Relaxed structures: BaBi2O4

In BaBi2O4, every Bi atom was replaced by As or Sb. Each began in the structure of BaBi2O4, and the atoms and the lattice relaxed within its symmetry.

BaBi2O4 (R-3m), relaxed in r2SCAN+D4 (VASP):
{"group": "R-3m", "cell": {"a": 4.029, "c": 30.427}, "sites": [["Ba", "3a", 0, 0, 0], ["Bi", "6c", 0, 0, 0.2239], ["O", "6c", 0, 0, 0.1106], ["O", "6c", 0, 0, 0.2907]]}

BaBi2O4 (R-3m), relaxed in optB88-vdW (CP2K):
{"group": "R-3m", "cell": {"a": 4.128, "c": 30.506}, "sites": [["Ba", "3a", 0, 0, 0], ["Bi", "6c", 0, 0, 0.2231], ["O", "6c", 0, 0, 0.1137], ["O", "6c", 0, 0, 0.2908]]}

BaAs2O4 (R-3m), unstable to distortion according to a learned potential, relaxed in rVV10 (our DFT code):
{"group": "R-3m", "cell": {"a": 3.843, "c": 28.561}, "sites": [["As", "6c", 0, 0, 0.2227], ["Ba", "3a", 0, 0, 0], ["O", "6c", 0, 0, 0.1131], ["O", "6c", 0, 0, 0.2844]]}

BaAs2O4 (R-3m), unstable to distortion according to a learned potential, relaxed in r2SCAN+D3(BJ) (our DFT code):
{"group": "R-3m", "cell": {"a": 3.774, "c": 28.698}, "sites": [["As", "6c", 0, 0, 0.2242], ["Ba", "3a", 0, 0, 0], ["O", "6c", 0, 0, 0.1092], ["O", "6c", 0, 0, 0.2842]]}

BaSb2O4 (R-3m), unstable to distortion according to a learned potential, relaxed in rVV10 (our DFT code):
{"group": "R-3m", "cell": {"a": 3.988, "c": 30.448}, "sites": [["Ba", "3a", 0, 0, 0], ["O", "6c", 0, 0, 0.1071], ["O", "6c", 0, 0, 0.2895], ["Sb", "6c", 0, 0, 0.2256]]}

BaSb2O4 (R-3m), unstable to distortion according to a learned potential, relaxed in r2SCAN+D3(BJ) (our DFT code):
{"group": "R-3m", "cell": {"a": 3.909, "c": 30.698}, "sites": [["Ba", "3a", 0, 0, 0], ["O", "6c", 0, 0, 0.1028], ["O", "6c", 0, 0, 0.2892], ["Sb", "6c", 0, 0, 0.2271]]}

BaSb2O4 (R-3m), unstable to distortion according to a learned potential, relaxed in r2SCAN+D4 (VASP):
{"group": "R-3m", "cell": {"a": 3.903, "c": 30.769}, "sites": [["Ba", "3a", 0, 0, 0], ["O", "6c", 0, 0, 0.1031], ["O", "6c", 0, 0, 0.2891], ["Sb", "6c", 0, 0, 0.227]]}

BaSb2O4 (R-3m), unstable to distortion according to a learned potential, relaxed in optB88-vdW (CP2K):
{"group": "R-3m", "cell": {"a": 4.044, "c": 30.42}, "sites": [["Ba", "3a", 0, 0, 0], ["O", "6c", 0, 0, 0.1069], ["O", "6c", 0, 0, 0.2899], ["Sb", "6c", 0, 0, 0.2256]]}
